Relaxed structures: Sc2ZrGa9

One point defect at a time was put into Sc2ZrGa9: Zr-on-Sc antisite; Ga vacancy (site 4 of 4); O interstitial. The perfect cell has 24 atoms. Its lattice was held, and the atoms relaxed.

Sc2ZrGa9 (P4/mmm), relaxed in r2SCAN:
{"group": "P4/mmm", "cell": {"a": 4.085, "c": 12.223}, "sites": [["Ga", "1c", 0.5, 0.5, 0], ["Ga", "2e", 0, 0.5, 0.5], ["Ga", "2h", 0.5, 0.5, 0.3338], ["Ga", "4i", 0, 0.5, 0.1691], ["Sc", "2g", 0, 0, 0.3329], ["Zr", "1a", 0, 0, 0]]}

Sc2ZrGa9 (P4/mmm), relaxed in PBEsol:
{"group": "P4/mmm", "cell": {"a": 4.057, "c": 12.157}, "sites": [["Ga", "1c", 0.5, 0.5, 0], ["Ga", "2e", 0, 0.5, 0.5], ["Ga", "2h", 0.5, 0.5, 0.334], ["Ga", "4i", 0, 0.5, 0.169], ["Sc", "2g", 0, 0, 0.3328], ["Zr", "1a", 0, 0, 0]]}

A neutral Zr-on-Sc antisite in Sc2ZrGa9 (P4/mmm), 24-atom cell, relaxed in r2SCAN:
{"group": "I4mm", "cell": {"a": 5.778, "c": 24.446}, "sites": [["Ga", "4b", 0, 0.5, 0.1668], ["Ga", "4b", 0, 0.5, 0.3333], ["Ga", "4b", 0, 0.5, 0.4999], ["Ga", "8c", 0.2483, 0.2483, 0.584], ["Ga", "8c", 0.249, 0.249, 0.7505], ["Ga", "8c", 0.2498, 0.2498, 0.9156], ["Sc", "2a", 0, 0, 0.3332], ["Sc", "2a", 0, 0, 0.6667], ["Sc", "2a", 0, 0, 0.8334], ["Zr", "2a", 0, 0, 0.0004], ["Zr", "2a", 0, 0, 0.1664], ["Zr", "2a", 0, 0, 0.4997]]}

A neutral Zr-on-Sc antisite in Sc2ZrGa9 (P4/mmm), 24-atom cell, relaxed in PBEsol:
{"group": "I4mm", "cell": {"a": 5.738, "c": 24.314}, "sites": [["Ga", "4b", 0, 0.5, 0.1669], ["Ga", "4b", 0, 0.5, 0.3332], ["Ga", "4b", 0, 0.5, 0.4998], ["Ga", "8c", 0.2484, 0.2484, 0.5839], ["Ga", "8c", 0.249, 0.249, 0.7505], ["Ga", "8c", 0.2498, 0.2498, 0.9156], ["Sc", "2a", 0, 0, 0.3333], ["Sc", "2a", 0, 0, 0.6667], ["Sc", "2a", 0, 0, 0.8335], ["Zr", "2a", 0, 0, 0.0004], ["Zr", "2a", 0, 0, 0.1664], ["Zr", "2a", 0, 0, 0.4998]]}

A neutral Ga vacancy (site 4 of 4) in Sc2ZrGa9 (P4/mmm), 24-atom cell, relaxed in r2SCAN:
23
Lattice="-4.0854 4.0854 0 -4.0854 -4.0854 0 4.0854 0 12.2229" pbc="T T T"
Ga -6.022 -2.043 0.159
Ga -2.149 -2.043 0.159
Ga -6.128 0 2.057
Ga -2.043 0 2.057
Ga -4.085 2.043 2.063
Ga -2.116 -2.043 3.973
Ga -1.969 2.043 3.973
Sc -4.085 0.043 4.061
Sc 0 -0.043 4.061
Ga -4.085 -2.043 6.05
Ga -6.128 0 6.088
Ga -2.043 0 6.088
Ga -4.085 2.043 6.087
Ga -2.039 -2.043 8.141
Ga -2.046 2.043 8.141
Sc -4.085 -0.004 8.156
Sc 0 0.004 8.156
Ga 0 -2.043 10.202
Ga -2.043 0 10.182
Ga 2.043 0 10.182
Ga 0 2.043 10.166
Zr 0 0.062 12.202
Zr 0 4.023 12.202

A neutral Ga vacancy (site 4 of 4) in Sc2ZrGa9 (P4/mmm), 24-atom cell, relaxed in PBEsol:
23
Lattice="-4.0572 4.0572 0 -4.0572 -4.0572 0 4.0572 0 12.1571" pbc="T T T"
Ga -5.979 -2.029 0.154
Ga -2.136 -2.029 0.154
Ga -6.086 0 2.046
Ga -2.029 0 2.046
Ga -4.057 2.029 2.053
Ga -2.106 -2.029 3.951
Sc -4.057 0.043 4.039
Sc 0 -0.043 4.039
Ga -1.951 2.029 3.951
Ga -4.057 -2.029 6.023
Ga -6.086 0 6.053
Ga -2.029 0 6.053
Ga -4.057 2.029 6.052
Ga -2.025 -2.029 8.096
Sc -4.057 -0.004 8.114
Sc 0 0.004 8.114
Ga -2.032 2.029 8.096
Ga 0 -2.029 10.147
Ga -2.029 0 10.128
Ga 2.029 0 10.128
Ga 0 2.029 10.115
Zr 0 0.064 12.138
Zr 0 3.994 12.138

A neutral O interstitial in Sc2ZrGa9 (P4/mmm), 24-atom cell, relaxed in r2SCAN:
25
Lattice="-4.0854 4.0854 0 -4.0854 -4.0854 0 4.0854 0 12.2229" pbc="T T T"
Ga -2.068 -1.974 0.001
Ga -6.154 -0.038 1.666
Ga -4.316 -1.967 1.967
Ga -2.068 -0.028 2.02
Ga -3.906 2.118 1.967
O -6.154 0.601 3.444
Sc -4.21 0.037 4.046
Sc 0.074 0.037 4.046
Ga -2.068 -1.7 4.111
Ga -2.068 1.92 4.116
Ga -4.001 -2.012 6.074
Ga -0.136 -2.012 6.074
Ga -2.068 0.143 6.137
Ga -2.068 3.943 6.198
Ga -2.068 -2.003 8.124
Sc -4.102 0.04 8.132
Sc -0.035 0.04 8.132
Ga -2.068 2.081 8.118
Ga 0.036 -1.977 10.085
Ga -2.068 0.027 10.097
Ga 2.017 0.075 10.073
Ga -0.087 2.108 10.085
Ga -2.068 -1.988 12.035
Zr -0.07 -3.991 12.094
Zr 0.019 0.094 12.094

A neutral O interstitial in Sc2ZrGa9 (P4/mmm), 24-atom cell, relaxed in PBEsol:
25
Lattice="-4.0572 4.0572 0 -4.0572 -4.0572 0 4.0572 0 12.1571" pbc="T T T"
Ga -6.111 -0.036 1.666
Ga -4.231 -1.954 1.958
Ga -2.054 -0.002 1.989
Ga -3.934 2.103 1.958
O -6.111 0.516 3.485
Sc -4.144 0.038 4.018
Sc 0.036 0.038 4.018
Ga -2.054 -1.712 4.077
Ga -2.054 1.92 4.09
Ga -3.995 -1.992 6.039
Ga -0.113 -1.992 6.039
Ga -2.054 0.125 6.104
Ga -2.054 3.955 6.161
Ga -2.054 -1.984 8.075
Sc -4.071 0.046 8.088
Sc -0.037 0.046 8.088
Ga -2.054 2.071 8.071
Ga 0.022 -1.961 10.029
Ga -2.054 0.042 10.043
Ga 2.003 0.07 10.018
Ga -0.072 2.097 10.029
Zr -0.065 -3.967 12.03
Ga -2.054 -1.978 11.981
Zr 0.014 0.09 12.03
Ga 2.003 -1.956 12.142
